Crystal record: PbCd3S2Se2 (Cm)

The starting structure is that of CdS (P6_3mc), with 1/2 of the S replaced by Se and 1/4 of the Cd replaced by Pb in one ordered arrangement.

Method
Structure relaxed by PBEsol in the program VASP. Also run on that structure: TPSS (VASP).

Computing times, on virtual CPUs of a shared server
Method | k-points | One run
PBEsol (VASP) | 6×4×6 | 5 min on 1 CPU
TPSS (VASP) | 6×4×6 | 8.3 min on 2 CPUs
One run is the wall time to compute the 8-atom cell from scratch, at fixed geometry with those k-points, plus any analysis of its bands, orbitals and charges, which differs between methods.

A machine-learned potential finds that this structure, once disturbed, distorts and gains at least 13 meV per atom. Spin-orbit coupling is left out of the properties listed below, though the crystal holds Pb. The formation energy's elemental references include the S8 molecule.

Properties
Property | Method and value
Band gap (eV) | PBEsol gives 0.44, TPSS gives 0.68
Formation energy (eV/atom) | PBEsol gives −0.466
Volume per atom (Å³) | PBEsol gives 28.52
Harmonic-mean electron mass (m_e) | PBEsol gives 0.291

In PBEsol the gap is indirect; the valence edge is mainly Se p and S p. The machine-learned potential PET-MAD-S 1.6 has no result, as it relaxes the parent to another structure.

Structure
Monoclinic, Cm (No. 8), with a = 15.769 Å, b = 4.252 Å, c = 7.454 Å, β = 114.1°
S 2a (0.6837, 0, 0.359), 2a (0.9385, 0, 0.235)
Se 2a (0.4206, 0, 0.767), 2a (0.2025, 0, 0.896)
Cd 2a (0.2362, 0, 0.575), 2a (0.5045, 0, 0.159), 2a (0.7639, 0, 0.115)
Pb 2a (0.0041, 0, 0.648)

Pb has 1 S at 2.82 and 3 Se at 2.83 to 2.91 Å.